Relaxed structures: SiC

In SiC, one C atom in 20 (site 2 of 5) was replaced by S or Cl. All runs used one cell of 40 atoms, in which the atoms and the lattice relaxed.

SiC (P3m1), relaxed in r2SCAN+D3(BJ)-ATM:
{"group": "P3m1", "cell": {"a": 3.071, "c": 12.562}, "sites": [["C", "1a", 0, 0, 0.1499], ["C", "1a", 0, 0, 0.5508], ["C", "1b", "1/3", "2/3", 0.3504], ["C", "1b", "1/3", "2/3", 0.7504], ["C", "1c", "2/3", "1/3", 0.9502], ["Si", "1a", 0, 0, 0.4004], ["Si", "1a", 0, 0, 0.9999], ["Si", "1b", "1/3", "2/3", 0.2], ["Si", "1b", "1/3", "2/3", 0.6005], ["Si", "1c", "2/3", "1/3", 0.8002]]}

S substituting for C (site 2 of 5) in SiC (P3m1), 1 in 20, relaxed in r2SCAN (doubtful: the cell, or its vacuum, may be too small for this result):
{"group": "P3m1", "cell": {"a": 6.207, "c": 12.717}, "sites": [["C", "1a", 0, 0, 0.2502], ["C", "1a", 0, 0, 0.6529], ["C", "1b", "1/3", "2/3", 0.8511], ["C", "1c", "2/3", "1/3", 0.0477], ["C", "3d", 0.0016, 0.5008, 0.2436], ["C", "3d", 0.1662, 0.3323, 0.0492], ["C", "3d", 0.3238, 0.1619, 0.4538], ["C", "3d", 0.3327, 0.1664, 0.8514], ["C", "3d", 0.5014, 0.0028, 0.6531], ["S", "1b", "1/3", "2/3", 0.446], ["Si", "1a", 0, 0, 0.401], ["Si", "1a", 0, 0, 0.8018], ["Si", "1b", "1/3", "2/3", 0.0011], ["Si", "1b", "1/3", "2/3", 0.6159], ["Si", "1c", "2/3", "1/3", 0.1976], ["Si", "3d", 0.1667, 0.3335, 0.1983], ["Si", "3d", 0.331, 0.1655, 0.6016], ["Si", "3d", 0.3334, 0.1667, 0.0003], ["Si", "3d", 0.501, 0.0021, 0.8029], ["Si", "3d", 0.5364, 0.0728, 0.3872]]}

S substituting for C (site 2 of 5) in SiC (P3m1), 1 in 20, relaxed in PBEsol (doubtful: the cell, or its vacuum, may be too small for this result):
{"group": "P3m1", "cell": {"a": 6.206, "c": 12.717}, "sites": [["C", "1a", 0, 0, 0.2501], ["C", "1a", 0, 0, 0.653], ["C", "1b", "1/3", "2/3", 0.851], ["C", "1c", "2/3", "1/3", 0.0476], ["C", "3d", 0.0015, 0.5008, 0.2436], ["C", "3d", 0.1662, 0.3323, 0.0491], ["C", "3d", 0.3239, 0.162, 0.4538], ["C", "3d", 0.3326, 0.1663, 0.8514], ["C", "3d", 0.5016, 0.0032, 0.6531], ["S", "1b", "1/3", "2/3", 0.4461], ["Si", "1a", 0, 0, 0.4007], ["Si", "1a", 0, 0, 0.8018], ["Si", "1b", "1/3", "2/3", 0.0012], ["Si", "1b", "1/3", "2/3", 0.6165], ["Si", "1c", "2/3", "1/3", 0.1972], ["Si", "3d", 0.1667, 0.3334, 0.1981], ["Si", "3d", 0.331, 0.1655, 0.6017], ["Si", "3d", 0.3332, 0.1666, 0.0003], ["Si", "3d", 0.5011, 0.0022, 0.803], ["Si", "3d", 0.5356, 0.0711, 0.3873]]}

S substituting for C (site 2 of 5) in SiC (P3m1), 1 in 20, relaxed in r2SCAN+D3(BJ)-ATM (doubtful: the cell, or its vacuum, may be too small for this result):
{"group": "P3m1", "cell": {"a": 6.191, "c": 12.685}, "sites": [["C", "1a", 0, 0, 0.2502], ["C", "1a", 0, 0, 0.653], ["C", "1b", "1/3", "2/3", 0.8511], ["C", "1c", "2/3", "1/3", 0.0478], ["C", "3d", 0.0017, 0.5008, 0.2436], ["C", "3d", 0.1662, 0.3323, 0.0492], ["C", "3d", 0.3237, 0.1619, 0.4538], ["C", "3d", 0.3327, 0.1664, 0.8514], ["C", "3d", 0.5014, 0.0028, 0.653], ["S", "1b", "1/3", "2/3", 0.4459], ["Si", "1a", 0, 0, 0.4009], ["Si", "1a", 0, 0, 0.8018], ["Si", "1b", "1/3", "2/3", 0.0012], ["Si", "1b", "1/3", "2/3", 0.6159], ["Si", "1c", "2/3", "1/3", 0.1976], ["Si", "3d", 0.1667, 0.3334, 0.1982], ["Si", "3d", 0.331, 0.1655, 0.6016], ["Si", "3d", 0.3334, 0.1667, 0.0003], ["Si", "3d", 0.501, 0.0021, 0.8029], ["Si", "3d", 0.5363, 0.0726, 0.3872]]}

Cl substituting for C (site 2 of 5) in SiC (P3m1), 1 in 20, spin-polarized, relaxed in r2SCAN (doubtful: the cell, or its vacuum, may be too small for this result):
{"group": "P3m1", "cell": {"a": 6.222, "c": 12.713}, "sites": [["C", "1a", 0, 0, 0.2496], ["C", "1a", 0, 0, 0.652], ["C", "1b", "1/3", "2/3", 0.8495], ["C", "1c", "2/3", "1/3", 0.0457], ["C", "3d", 0.0018, 0.5009, 0.2433], ["C", "3d", 0.1665, 0.3329, 0.0486], ["C", "3d", 0.3242, 0.1621, 0.453], ["C", "3d", 0.3317, 0.1659, 0.8512], ["C", "3d", 0.5022, 0.0044, 0.6534], ["Cl", "1b", "1/3", "2/3", 0.4536], ["Si", "1a", 0, 0, 0.3987], ["Si", "1a", 0, 0, 0.8025], ["Si", "1b", "1/3", "2/3", 0.0004], ["Si", "1b", "1/3", "2/3", 0.6305], ["Si", "1c", "2/3", "1/3", 0.1923], ["Si", "3d", 0.1658, 0.3315, 0.1967], ["Si", "3d", 0.3306, 0.1653, 0.6022], ["Si", "3d", 0.333, 0.1665, 0.0002], ["Si", "3d", 0.502, 0.004, 0.8055], ["Si", "3d", 0.5415, 0.083, 0.384]]}

Cl substituting for C (site 2 of 5) in SiC (P3m1), 1 in 20, spin-polarized, relaxed in PBEsol (doubtful: the cell, or its vacuum, may be too small for this result):
{"group": "P3m1", "cell": {"a": 6.221, "c": 12.708}, "sites": [["C", "1a", 0, 0, 0.2495], ["C", "1a", 0, 0, 0.6521], ["C", "1b", "1/3", "2/3", 0.8491], ["C", "1c", "2/3", "1/3", 0.0455], ["C", "3d", 0.0018, 0.5009, 0.2431], ["C", "3d", 0.1665, 0.333, 0.0484], ["C", "3d", 0.3241, 0.1621, 0.4532], ["C", "3d", 0.3316, 0.1658, 0.8511], ["C", "3d", 0.5026, 0.0052, 0.6535], ["Cl", "1b", "1/3", "2/3", 0.454], ["Si", "1a", 0, 0, 0.3986], ["Si", "1a", 0, 0, 0.8025], ["Si", "1b", "1/3", "2/3", 0.0002], ["Si", "1b", "1/3", "2/3", 0.6317], ["Si", "1c", "2/3", "1/3", 0.1922], ["Si", "3d", 0.1657, 0.3314, 0.1965], ["Si", "3d", 0.3306, 0.1653, 0.6023], ["Si", "3d", 0.3329, 0.1665, 0.0002], ["Si", "3d", 0.5022, 0.0043, 0.8054], ["Si", "3d", 0.5406, 0.0812, 0.3842]]}

Cl substituting for C (site 2 of 5) in SiC (P3m1), 1 in 20, spin-polarized, relaxed in r2SCAN+D3(BJ)-ATM (doubtful: the cell, or its vacuum, may be too small for this result):
{"group": "P3m1", "cell": {"a": 6.206, "c": 12.68}, "sites": [["C", "1a", 0, 0, 0.2496], ["C", "1a", 0, 0, 0.6521], ["C", "1b", "1/3", "2/3", 0.8494], ["C", "1c", "2/3", "1/3", 0.0458], ["C", "3d", 0.0019, 0.501, 0.2433], ["C", "3d", 0.1665, 0.333, 0.0486], ["C", "3d", 0.3241, 0.162, 0.4531], ["C", "3d", 0.3317, 0.1659, 0.8512], ["C", "3d", 0.5023, 0.0045, 0.6534], ["Cl", "1b", "1/3", "2/3", 0.4534], ["Si", "1a", 0, 0, 0.3987], ["Si", "1a", 0, 0, 0.8026], ["Si", "1b", "1/3", "2/3", 0.0003], ["Si", "1b", "1/3", "2/3", 0.6306], ["Si", "1c", "2/3", "1/3", 0.1924], ["Si", "3d", 0.1658, 0.3315, 0.1967], ["Si", "3d", 0.3306, 0.1653, 0.6022], ["Si", "3d", 0.3331, 0.1665, 0.0003], ["Si", "3d", 0.502, 0.004, 0.8055], ["Si", "3d", 0.5413, 0.0826, 0.3841]]}
